Relaxed structures: LaYAl2O6

In LaYAl2O6, every Y atom was replaced by Sc or Lu. Each began in the structure of LaYAl2O6, and the atoms and the lattice relaxed within its symmetry.

LaYAl2O6 (R32), relaxed in PBE (VASP):
{"group": "R32", "cell": {"a": 5.362, "c": 13.0}, "sites": [["Al", "6c", 0, 0, 0.2497], ["La", "3b", 0, 0, 0.5], ["O", "9d", 0, 0.4271, 0], ["O", "9e", 0, 0.551, 0.5], ["Y", "3a", 0, 0, 0]]}

LaYAl2O6 (R32), relaxed in WC (Quantum ESPRESSO):
{"group": "R32", "cell": {"a": 5.321, "c": 12.879}, "sites": [["Al", "6c", 0, 0, 0.2498], ["La", "3b", 0, 0, 0.5], ["O", "9d", 0, 0.428, 0], ["O", "9e", 0, 0.5494, 0.5], ["Y", "3a", 0, 0, 0]]}

LaYAl2O6 (R32), relaxed in LAK (VASP):
{"group": "R32", "cell": {"a": 5.353, "c": 13.002}, "sites": [["Al", "6c", 0, 0, 0.2497], ["La", "3b", 0, 0, 0.5], ["O", "9d", 0, 0.4321, 0], ["O", "9e", 0, 0.5464, 0.5], ["Y", "3a", 0, 0, 0]]}

LaScAl2O6 (R32), unstable to distortion according to a learned potential, relaxed in PBE (VASP):
{"group": "R32", "cell": {"a": 5.296, "c": 12.989}, "sites": [["Al", "6c", 0, 0, 0.2488], ["La", "3b", 0, 0, 0.5], ["O", "9d", 0, 0.3986, 0], ["O", "9e", 0, 0.5566, 0.5], ["Sc", "3a", 0, 0, 0]]}

LaScAl2O6 (R32), unstable to distortion according to a learned potential, relaxed in WC (Quantum ESPRESSO):
{"group": "R32", "cell": {"a": 5.257, "c": 12.863}, "sites": [["Al", "6c", 0, 0, 0.249], ["La", "3b", 0, 0, 0.5], ["O", "9d", 0, 0.3985, 0], ["O", "9e", 0, 0.5552, 0.5], ["Sc", "3a", 0, 0, 0]]}

LaScAl2O6 (R32), unstable to distortion according to a learned potential, relaxed in LAK (VASP):
{"group": "R32", "cell": {"a": 5.288, "c": 12.97}, "sites": [["Al", "6c", 0, 0, 0.2487], ["La", "3b", 0, 0, 0.5], ["O", "9d", 0, 0.4021, 0], ["O", "9e", 0, 0.5534, 0.5], ["Sc", "3a", 0, 0, 0]]}

LaLuAl2O6 (R32), unstable to distortion according to a learned potential, relaxed in PBE (VASP):
{"group": "R32", "cell": {"a": 5.351, "c": 12.974}, "sites": [["Al", "6c", 0, 0, 0.2497], ["La", "3b", 0, 0, 0.5], ["Lu", "3a", 0, 0, 0], ["O", "9d", 0, 0.4199, 0], ["O", "9e", 0, 0.5528, 0.5]]}

LaLuAl2O6 (R32), unstable to distortion according to a learned potential, relaxed in LAK (VASP):
{"group": "R32", "cell": {"a": 5.338, "c": 12.96}, "sites": [["Al", "6c", 0, 0, 0.2496], ["La", "3b", 0, 0, 0.5], ["Lu", "3a", 0, 0, 0], ["O", "9d", 0, 0.4225, 0], ["O", "9e", 0, 0.5491, 0.5]]}
